Crystal record: Cd3Zn3S4Se2 (C2)

The starting structure is that of CdZnS2 (P-4m2), with 1/3 of the S replaced by Se in one ordered arrangement.

How was it computed?
Structure relaxed by HSE06 in our DFT code. Also run on that structure: r2SCAN+SOC (our DFT code). Relaxed separately: r2SCAN (our DFT code).

Computing times, on virtual CPUs of a shared AMD EPYC server
Method | k-points | One run
HSE06 (our DFT code) | 5×5×4 | 88 s on 6 CPUs
HSE06 (VASP) | 3×3×2 | not given
r2SCAN (our DFT code) | 5×5×4 | 2.3 min on 1 CPU
r2SCAN+SOC (our DFT code) | 5×5×4 | 97 s on 4 CPUs
HSE12 (VASP) | 3×3×2 | not given
One run is the wall time to compute the 12-atom cell from scratch, at fixed geometry with those k-points, plus any analysis of its bands, orbitals and charges, which differs between methods. Semilocal runs correct the energies, forces and stresses of HSE06 (VASP) and HSE12 (VASP) for a coarse k-mesh, and a single run's time leaves them out.

The formation energy's elemental references include the S8 molecule.

What does the calculation predict?
Property | HSE06 | r2SCAN | r2SCAN+SOC
Band gap (eV) | 2.25 | 1.71 | 1.63
Formation energy (eV/atom) | −0.840 | −0.855 | n/a
Volume per atom (Å³) | 23.65 | 23.37 | n/a
Harmonic-mean electron mass (m_e) | n/a | 0.150 | 0.148
Harmonic-mean hole mass (m_e) | n/a | 0.35 | 0.37

In HSE06 the gap is direct; the valence edge is mainly S p and Se p; the conduction edge is mainly S s, Zn s and Cd s. Local-orbital LDA in the program CP2K disagrees on the band gap, giving 0.90 eV. Rev-vdW-DF2 in the program VASP disagrees on the band gap, giving 1.06 eV.

What is known of its stability?
At 0 K, PBEsol in our DFT code finds no imaginary vibration at the zone centre.

Where are the atoms?
The crystal is monoclinic (C2). Its primitive cell in fractional coordinates:
a, b, c = 7.062, 7.062, 8.142 Å; α, β, γ = 107.43°, 107.43°, 47.7°
S 0.7422 0.245 0.2638
S 0.4079 0.9068 0.5874
S 0.0932 0.5921 0.4126
S 0.755 0.2578 0.7362
Zn 0.8419 0.8381 0.1793
Zn 0.4961 0.5039 0.5
Zn 0.1619 0.1581 0.8207
Se 0.4249 0.9237 0.0777
Se 0.0763 0.5751 0.9223
Cd 0.5191 0.4809 0
Cd 0.1578 0.1763 0.3396
Cd 0.8237 0.8422 0.6604